Relaxed structures: In3GaAl2Sb6

In In3GaAl2Sb6, one Sb atom in 24 (site 3 of 4) was replaced by P or Ge. All runs used one cell of 48 atoms, in which the atoms and the lattice relaxed.

In3GaAl2Sb6 (Pmm2), relaxed in r2SCAN+D3(BJ):
{"group": "Pmm2", "cell": {"a": 4.464, "b": 13.414, "c": 6.329}, "sites": [["Al", "2h", 0.5, 0.1671, 0.4997], ["Ga", "1d", 0.5, 0.5, 0.5008], ["In", "1a", 0, 0, 0.9998], ["In", "2g", 0, 0.3339, 0.0003], ["Sb", "1b", 0, 0.5, 0.2684], ["Sb", "1c", 0.5, 0, 0.7322], ["Sb", "2g", 0, 0.1668, 0.2665], ["Sb", "2h", 0.5, 0.334, 0.7329]]}

In3GaAl2Sb6 (Pmm2), relaxed in HSE06:
{"group": "Pmm2", "cell": {"a": 4.485, "b": 13.454, "c": 6.365}, "sites": [["Al", "2h", 0.5, 0.1669, 0.4997], ["Ga", "1d", 0.5, 0.5, 0.5005], ["In", "1a", 0, 0, 0.9998], ["In", "2g", 0, 0.3336, 0.0001], ["Sb", "1b", 0, 0.5, 0.2672], ["Sb", "1c", 0.5, 0, 0.7331], ["Sb", "2g", 0, 0.1667, 0.2664], ["Sb", "2h", 0.5, 0.3338, 0.7335]]}

P substituting for Sb (site 3 of 4) in In3GaAl2Sb6 (Pmm2), 1 in 24, relaxed in r2SCAN:
{"group": "Amm2", "cell": {"a": 13.411, "b": 17.875, "c": 12.666}, "sites": [["Al", "4c", 0.1527, 0, 0.8653], ["Al", "4c", 0.1668, 0, 0.3757], ["Al", "8f", 0.1655, 0.2489, 0.3777], ["Ga", "2b", 0.5, 0, 0.3751], ["Ga", "2b", 0.5, 0, 0.8747], ["Ga", "4e", 0.5, 0.2486, 0.3723], ["In", "4d", 0, 0.1164, 0.6357], ["In", "4d", 0, 0.1265, 0.1249], ["In", "8f", 0.3323, 0.1238, 0.1219], ["In", "8f", 0.3335, 0.125, 0.626], ["P", "2a", 0, 0, 0.7599], ["Sb", "2a", 0, 0, 0.258], ["Sb", "4c", 0.3299, 0, 0.7596], ["Sb", "4c", 0.3338, 0, 0.2583], ["Sb", "4d", 0, 0.2479, 0.7591], ["Sb", "4e", 0.5, 0.1251, 0.4917], ["Sb", "4e", 0.5, 0.1259, 0.9891], ["Sb", "8f", 0.1642, 0.1235, 0.4957], ["Sb", "8f", 0.1643, 0.1233, 0.9879], ["Sb", "8f", 0.332, 0.2484, 0.258]]}

P substituting for Sb (site 3 of 4) in In3GaAl2Sb6 (Pmm2), 1 in 24, relaxed in PBEsol:
{"group": "Amm2", "cell": {"a": 13.364, "b": 17.8, "c": 12.581}, "sites": [["Al", "4c", 0.1526, 0, 0.8649], ["Al", "4c", 0.1669, 0, 0.3754], ["Al", "8f", 0.1655, 0.2488, 0.3778], ["Ga", "2b", 0.5, 0, 0.3755], ["Ga", "2b", 0.5, 0, 0.8751], ["Ga", "4e", 0.5, 0.2485, 0.3721], ["In", "4d", 0, 0.1163, 0.6357], ["In", "4d", 0, 0.1266, 0.1248], ["In", "8f", 0.3323, 0.1238, 0.1218], ["In", "8f", 0.3334, 0.1249, 0.6262], ["P", "2a", 0, 0, 0.7593], ["Sb", "2a", 0, 0, 0.2577], ["Sb", "4c", 0.3301, 0, 0.76], ["Sb", "4c", 0.3341, 0, 0.2581], ["Sb", "4d", 0, 0.2478, 0.759], ["Sb", "4e", 0.5, 0.1251, 0.492], ["Sb", "4e", 0.5, 0.1261, 0.989], ["Sb", "8f", 0.1641, 0.1234, 0.496], ["Sb", "8f", 0.1644, 0.1231, 0.9879], ["Sb", "8f", 0.332, 0.2483, 0.2579]]}

P substituting for Sb (site 3 of 4) in In3GaAl2Sb6 (Pmm2), 1 in 24, relaxed in HSE06:
{"group": "Amm2", "cell": {"a": 13.383, "b": 17.868, "c": 12.671}, "sites": [["Al", "4c", 0.1527, 0, 0.8654], ["Al", "4c", 0.1666, 0, 0.3758], ["Al", "8f", 0.1653, 0.2489, 0.3776], ["Ga", "2b", 0.5, 0, 0.3752], ["Ga", "2b", 0.5, 0, 0.8748], ["Ga", "4e", 0.5, 0.2487, 0.3725], ["In", "4d", 0, 0.1165, 0.6357], ["In", "4d", 0, 0.1265, 0.1249], ["In", "8f", 0.3321, 0.1238, 0.1221], ["In", "8f", 0.3332, 0.125, 0.626], ["P", "2a", 0, 0, 0.7595], ["Sb", "2a", 0, 0, 0.2577], ["Sb", "4c", 0.3297, 0, 0.7593], ["Sb", "4c", 0.3335, 0, 0.258], ["Sb", "4d", 0, 0.2479, 0.7588], ["Sb", "4e", 0.5, 0.1251, 0.4921], ["Sb", "4e", 0.5, 0.1258, 0.9896], ["Sb", "8f", 0.1641, 0.1235, 0.4957], ["Sb", "8f", 0.1643, 0.1233, 0.988], ["Sb", "8f", 0.3318, 0.2484, 0.2578]]}

Ge substituting for Sb (site 3 of 4) in In3GaAl2Sb6 (Pmm2), 1 in 24, relaxed in r2SCAN:
{"group": "Amm2", "cell": {"a": 13.431, "b": 17.806, "c": 12.754}, "sites": [["Al", "4c", 0.1571, 0, 0.8677], ["Al", "4c", 0.1669, 0, 0.3757], ["Al", "8f", 0.1653, 0.2495, 0.3758], ["Ga", "2b", 0.5, 0, 0.3741], ["Ga", "2b", 0.5, 0, 0.8728], ["Ga", "4e", 0.5, 0.2497, 0.3732], ["Ge", "2a", 0, 0, 0.7638], ["In", "4d", 0, 0.1145, 0.6345], ["In", "4d", 0, 0.1261, 0.1241], ["In", "8f", 0.3324, 0.1244, 0.6239], ["In", "8f", 0.3328, 0.125, 0.1234], ["Sb", "2a", 0, 0, 0.2585], ["Sb", "4c", 0.3317, 0, 0.7599], ["Sb", "4c", 0.3339, 0, 0.2586], ["Sb", "4d", 0, 0.248, 0.7574], ["Sb", "4e", 0.5, 0.1251, 0.9906], ["Sb", "4e", 0.5, 0.1252, 0.4915], ["Sb", "8f", 0.1634, 0.1246, 0.4941], ["Sb", "8f", 0.1661, 0.1239, 0.9902], ["Sb", "8f", 0.333, 0.25, 0.2589]]}

Ge substituting for Sb (site 3 of 4) in In3GaAl2Sb6 (Pmm2), 1 in 24, relaxed in PBEsol:
{"group": "Amm2", "cell": {"a": 13.382, "b": 17.719, "c": 12.683}, "sites": [["Al", "4c", 0.1574, 0, 0.8675], ["Al", "4c", 0.167, 0, 0.3755], ["Al", "8f", 0.1652, 0.2495, 0.3757], ["Ga", "2b", 0.5, 0, 0.3743], ["Ga", "2b", 0.5, 0, 0.873], ["Ga", "4e", 0.5, 0.2498, 0.3732], ["Ge", "2a", 0, 0, 0.7638], ["In", "4d", 0, 0.1145, 0.6344], ["In", "4d", 0, 0.126, 0.1239], ["In", "8f", 0.3324, 0.1244, 0.6238], ["In", "8f", 0.3328, 0.1251, 0.1234], ["Sb", "2a", 0, 0, 0.2583], ["Sb", "4c", 0.332, 0, 0.76], ["Sb", "4c", 0.3341, 0, 0.2585], ["Sb", "4d", 0, 0.2479, 0.7569], ["Sb", "4e", 0.5, 0.1251, 0.9909], ["Sb", "4e", 0.5, 0.1252, 0.4917], ["Sb", "8f", 0.1633, 0.1247, 0.4943], ["Sb", "8f", 0.1663, 0.1238, 0.9903], ["Sb", "8f", 0.3331, 0.2499, 0.7589]]}

Ge substituting for Sb (site 3 of 4) in In3GaAl2Sb6 (Pmm2), 1 in 24, relaxed in r2SCAN+D3(BJ):
{"group": "Amm2", "cell": {"a": 13.363, "b": 17.713, "c": 12.688}, "sites": [["Al", "4c", 0.1572, 0, 0.8676], ["Al", "4c", 0.1669, 0, 0.3757], ["Al", "8f", 0.1652, 0.2495, 0.3758], ["Ga", "2b", 0.5, 0, 0.3742], ["Ga", "2b", 0.5, 0, 0.8729], ["Ga", "4e", 0.5, 0.2498, 0.3732], ["Ge", "2a", 0, 0, 0.764], ["In", "4d", 0, 0.1144, 0.6346], ["In", "4d", 0, 0.126, 0.124], ["In", "8f", 0.3324, 0.1244, 0.6238], ["In", "8f", 0.3328, 0.125, 0.1234], ["Sb", "2a", 0, 0, 0.2586], ["Sb", "4c", 0.3318, 0, 0.76], ["Sb", "4c", 0.3339, 0, 0.2587], ["Sb", "4d", 0, 0.248, 0.7573], ["Sb", "4e", 0.5, 0.1251, 0.9906], ["Sb", "4e", 0.5, 0.1252, 0.4914], ["Sb", "8f", 0.1634, 0.1247, 0.4941], ["Sb", "8f", 0.1662, 0.1238, 0.9901], ["Sb", "8f", 0.333, 0.25, 0.259]]}

Ge substituting for Sb (site 3 of 4) in In3GaAl2Sb6 (Pmm2), 1 in 24, relaxed in HSE06:
{"group": "Amm2", "cell": {"a": 13.384, "b": 17.878, "c": 12.733}, "sites": [["Al", "4c", 0.1572, 0, 0.8682], ["Al", "4c", 0.1666, 0, 0.3762], ["Al", "8f", 0.1651, 0.2496, 0.3761], ["Ga", "2b", 0.5, 0, 0.3747], ["Ga", "2b", 0.5, 0, 0.8734], ["Ga", "4e", 0.5, 0.2498, 0.3736], ["Ge", "2a", 0, 0, 0.7621], ["In", "4d", 0, 0.1152, 0.6348], ["In", "4d", 0, 0.1259, 0.1246], ["In", "8f", 0.3322, 0.1245, 0.6245], ["In", "8f", 0.3326, 0.125, 0.124], ["Sb", "2a", 0, 0, 0.2577], ["Sb", "4c", 0.3316, 0, 0.7591], ["Sb", "4c", 0.3335, 0, 0.2579], ["Sb", "4d", 0, 0.2482, 0.7566], ["Sb", "4e", 0.5, 0.125, 0.9908], ["Sb", "4e", 0.5, 0.1251, 0.4916], ["Sb", "8f", 0.1635, 0.1247, 0.4936], ["Sb", "8f", 0.1661, 0.124, 0.9899], ["Sb", "8f", 0.3327, 0.25, 0.2582]]}
